Mn2NiAu (P4/mmm)

This crystal was derived from Mn2NiAg (P4/mmm; itself made from NiZn by substitution) by replacing Ag by Au.

We optimised the atoms and lattice with plane-wave PBE in Quantum ESPRESSO, keeping the symmetry. We then ran rSCAN (VASP) on the result. For comparison we relaxed it with the machine-learned potential PET-OMat-S and LDA (VASP).

Computing times, on virtual CPUs of a shared server
Method | k-points | One run
PBE (Quantum ESPRESSO) | 13×13×5 | 90 s on 6 CPUs
LDA (VASP) | 13×13×5 | not given
rSCAN (VASP) | 13×13×5 | not given
PET-OMat-S | n/a | under 1 s on 1 CPU
One run is the wall time to compute the 4-atom cell from scratch, at fixed geometry with those k-points, plus any analysis of its bands, orbitals and charges, which differs between methods.

The density of states is a broadened average over interpolated bands, and can be 20% or more from the value at the Fermi level itself. The formation energy's elemental references include antiferromagnetic fcc Mn. The Fermi velocity is from interpolated bands, which at times puts it 10 to 20% too low. Bulk Mn2NiAu was computed with parallel spins. At its relaxed geometry under PBE, one antiparallel start ends within 15 meV per magnetic atom, so the true order is left open.

The crystal is tetragonal (P4/mmm). Its primitive cell in POSCAR format:
Mn2NiAu
1.0
2.9472 0 0
0 2.9472 0
0 0 6.6638
Mn Ni Au
2 1 1
Direct
0.5 0.5 0.2202
0.5 0.5 0.7798
0 0 0
0 0 0.5

Property | PBE | PET-OMat-S | rSCAN | LDA
Formation energy (eV/atom) | −0.018 | −0.034 | n/a | 0.281
Spin moment per atom (μB) | 2.12 | n/a | 2.26 | 1.96
Volume per atom (Å³) | 14.47 | 14.26 | n/a | 13.12
Bulk modulus (GPa) | n/a | 150 | n/a | n/a
Density of states at E_F (states/eV per atom) | 0.68 | n/a | 0.49 | 0.83
Mean Fermi velocity (10⁵ m/s) | 4.3 | n/a | 5.7 | 3.3

It has no band gap in PBE, and the states at the Fermi level are mainly Mn d and Ni d.

At 0 K, PET-OMat-S finds no imaginary vibration in a supercell of 16 atoms.